Relaxed structures: MnPt2Al

In MnPt2Al, every Pt atom was replaced by Ni, Rh, Pd or Ir. Each began in the structure of MnPt2Al, and the atoms and the lattice relaxed within its symmetry.

MnPt2Al (Cmmm), spin-polarized, not the ground state, relaxed in LDA (our DFT code):
{"group": "Cmmm", "cell": {"a": 5.56, "b": 7.072, "c": 2.803}, "sites": [["Al", "2d", 0, 0, 0.5], ["Mn", "2c", 0, 0.5, 0.5], ["Pt", "4e", 0.25, 0.25, 0]]}

MnPt2Al (Cmmm), spin-polarized, not the ground state, relaxed in r2SCAN (our DFT code):
{"group": "Cmmm", "cell": {"a": 5.712, "b": 7.108, "c": 2.876}, "sites": [["Al", "2d", 0, 0, 0.5], ["Mn", "2c", 0, 0.5, 0.5], ["Pt", "4e", 0.25, 0.25, 0]]}

MnPt2Al (Cmmm), spin-polarized, not the ground state, relaxed in HSE06 (our DFT code):
{"group": "Cmmm", "cell": {"a": 5.743, "b": 7.113, "c": 2.89}, "sites": [["Al", "2d", 0, 0, 0.5], ["Mn", "2c", 0, 0.5, 0.5], ["Pt", "4e", 0.25, 0.25, 0]]}

MnNi2Al (P4/mmm), spin-polarized, relaxed in LDA (our DFT code):
{"group": "P4/mmm", "cell": {"a": 3.688, "c": 3.307}, "sites": [["Al", "1b", 0, 0, 0.5], ["Mn", "1d", 0.5, 0.5, 0.5], ["Ni", "2f", 0, 0.5, 0]]}

MnNi2Al (P4/mmm), spin-polarized, relaxed in r2SCAN (our DFT code):
{"group": "P4/mmm", "cell": {"a": 3.879, "c": 3.19}, "sites": [["Al", "1b", 0, 0, 0.5], ["Mn", "1d", 0.5, 0.5, 0.5], ["Ni", "2f", 0, 0.5, 0]]}

MnRh2Al (P4/mmm), spin-polarized, relaxed in PBEsol (VASP):
{"group": "P4/mmm", "cell": {"a": 4.2, "c": 2.998}, "sites": [["Al", "1b", 0, 0, 0.5], ["Mn", "1d", 0.5, 0.5, 0.5], ["Rh", "2f", 0, 0.5, 0]]}

MnRh2Al (P4/mmm), spin-polarized, relaxed in LDA (our DFT code):
{"group": "P4/mmm", "cell": {"a": 4.159, "c": 2.975}, "sites": [["Al", "1b", 0, 0, 0.5], ["Mn", "1d", 0.5, 0.5, 0.5], ["Rh", "2f", 0, 0.5, 0]]}

MnRh2Al (P4/mmm), spin-polarized, relaxed in HSE06 (our DFT code):
{"group": "P4/mmm", "cell": {"a": 4.263, "c": 3.026}, "sites": [["Al", "1b", 0, 0, 0.5], ["Mn", "1d", 0.5, 0.5, 0.5], ["Rh", "2f", 0, 0.5, 0]]}

MnPd2Al (P4/mmm), spin-polarized, not the ground state, relaxed in PBEsol (VASP):
{"group": "P4/mmm", "cell": {"a": 3.983, "c": 3.557}, "sites": [["Al", "1b", 0, 0, 0.5], ["Mn", "1d", 0.5, 0.5, 0.5], ["Pd", "2f", 0, 0.5, 0]]}

MnPd2Al (P4/mmm), spin-polarized, not the ground state, relaxed in LDA (our DFT code):
{"group": "P4/mmm", "cell": {"a": 3.931, "c": 3.537}, "sites": [["Al", "1b", 0, 0, 0.5], ["Mn", "1d", 0.5, 0.5, 0.5], ["Pd", "2f", 0, 0.5, 0]]}

MnIr2Al (P4/mmm), spin-polarized, relaxed in PBEsol (VASP):
{"group": "P4/mmm", "cell": {"a": 4.226, "c": 3.009}, "sites": [["Al", "1b", 0, 0, 0.5], ["Ir", "2f", 0, 0.5, 0], ["Mn", "1d", 0.5, 0.5, 0.5]]}

MnIr2Al (started in P4/mmm), spin-polarized, relaxed in LDA (our DFT code):
{"group": "Cmmm", "cell": {"a": 5.928, "b": 5.929, "c": 2.982}, "sites": [["Al", "2d", 0, 0, 0.5], ["Ir", "4e", 0.25, 0.25, 0], ["Mn", "2c", 0, 0.5, 0.5]]}

MnIr2Al (started in P4/mmm), spin-polarized, relaxed in r2SCAN (our DFT code):
{"group": "Cmmm", "cell": {"a": 6.008, "b": 6.01, "c": 3.02}, "sites": [["Al", "2d", 0, 0, 0.5], ["Ir", "4e", 0.25, 0.25, 0], ["Mn", "2c", 0, 0.5, 0.5]]}

MnIr2Al (started in P4/mmm), spin-polarized, relaxed in HSE06 (our DFT code):
{"group": "Cmmm", "cell": {"a": 6.035, "b": 6.037, "c": 3.02}, "sites": [["Al", "2d", 0, 0, 0.5], ["Ir", "4e", 0.25, 0.25, 0], ["Mn", "2c", 0, 0.5, 0.5]]}

MnNi2Al (Cmmm), held on the lattice of MnPt2Al, spin-polarized, relaxed in PBEsol (VASP):
{"group": "Cmmm", "cell": {"a": 5.62, "b": 7.114, "c": 2.843}, "sites": [["Al", "2d", 0, 0, 0.5], ["Mn", "2c", 0, 0.5, 0.5], ["Ni", "4e", 0.25, 0.25, 0]]}

MnNi2Al (Cmmm), held on the lattice of MnPt2Al, spin-polarized, relaxed in LDA (our DFT code):
{"group": "Cmmm", "cell": {"a": 5.559, "b": 7.073, "c": 2.802}, "sites": [["Al", "2d", 0, 0, 0.5], ["Mn", "2c", 0, 0.5, 0.5], ["Ni", "4e", 0.25, 0.25, 0]]}

MnNi2Al (Cmmm), held on the lattice of MnPt2Al, spin-polarized, relaxed in r2SCAN (our DFT code):
{"group": "Cmmm", "cell": {"a": 5.712, "b": 7.108, "c": 2.877}, "sites": [["Al", "2d", 0, 0, 0.5], ["Mn", "2c", 0, 0.5, 0.5], ["Ni", "4e", 0.25, 0.25, 0]]}

MnNi2Al (Cmmm), held on the lattice of MnPt2Al, spin-polarized, relaxed in HSE06 (our DFT code):
{"group": "Cmmm", "cell": {"a": 5.742, "b": 7.114, "c": 2.889}, "sites": [["Al", "2d", 0, 0, 0.5], ["Mn", "2c", 0, 0.5, 0.5], ["Ni", "4e", 0.25, 0.25, 0]]}
